SrSc2Se4 (Fd-3m)

This crystal was derived from SrLu2O4 (Fd-3m) by replacing O by Se, then replacing Lu by Sc.

Structure relaxed by r2SCAN in our DFT code. Also run on that structure: the hybrid HSE06 (VASP). Relaxed separately: PBEsol (our DFT code) and the machine-learned potential PET-OMAD-S.

Computing times, on virtual CPUs of a shared Intel Xeon server
Method | k-points | One run
r2SCAN (our DFT code) | 4×4×4 | 1.8 min on 2 CPUs
PBEsol (our DFT code) | 4×4×4 | 70 s on 1 CPU
B1WC (VASP) | 2×2×2 | not given
HSE06 (VASP) | 2×2×2 | not given
PET-OMAD-S | n/a | 3.3 s on 1 CPU
One run is the wall time to compute the 14-atom cell from scratch, at fixed geometry with those k-points, plus any analysis of its bands, orbitals and charges, which differs between methods.

The crystal is cubic (Fd-3m). Its primitive cell in extended XYZ format, in Å:
14
Lattice="0 5.8734 5.8734 5.8734 0 5.8734 5.8734 5.8734 0" pbc="T T T"
Se 10.482 10.482 10.482
Se 4.202 4.202 4.202
Se 4.202 7.545 7.545
Se 10.482 7.138 7.138
Se 7.138 7.138 10.482
Se 7.545 7.545 4.202
Se 7.545 4.202 7.545
Se 7.138 10.482 7.138
Sr 8.81 8.81 8.81
Sr 5.873 5.873 5.873
Sc 1.468 1.468 1.468
Sc 1.468 4.405 4.405
Sc 4.405 4.405 1.468
Sc 4.405 1.468 4.405

Sr has 4 Se at 2.90 Å; Sc has 6 Se at 2.75 Å.

Property | r2SCAN | HSE06 | PBEsol | PET-OMAD-S
Band gap (eV) | 2.00 | 2.68 | 1.59 | n/a
Formation energy (eV/atom) | −1.975 | n/a | −1.695 | −1.698
Volume per atom (Å³) | 28.94 | n/a | 28.11 | 28.05
Mean static permittivity | 16.2 | n/a | 17.6 | n/a
Harmonic-mean electron mass (m_e) | 0.674 | n/a | 0.604 | n/a
Mean electronic permittivity | 5.93 | n/a | 6.84 | n/a
Highest TO phonon at Γ (cm⁻¹) | 271 | n/a | 271 | 260

In r2SCAN the gap is nearly direct; the valence edge is mainly Se p; the conduction edge is mainly Sc d.

At 0 K, r2SCAN finds no imaginary vibration at the zone centre, though PBEsol finds almost no stiffness against one strain.